Relaxed structures: MoAl5

In MoAl5, every Mo atom was replaced by Nb, Ta or W. Each began in the structure of MoAl5, and the atoms and the lattice relaxed within its symmetry.

TaAl5 (P6322), relaxed in PBE:
{"group": "P6_322", "cell": {"a": 5.009, "c": 9.018}, "sites": [["Al", "2b", 0, 0, 0.25], ["Al", "2d", "1/3", "2/3", 0.75], ["Al", "6g", 0, 0.3379, 0.5], ["Ta", "2c", "1/3", "2/3", 0.25]]}
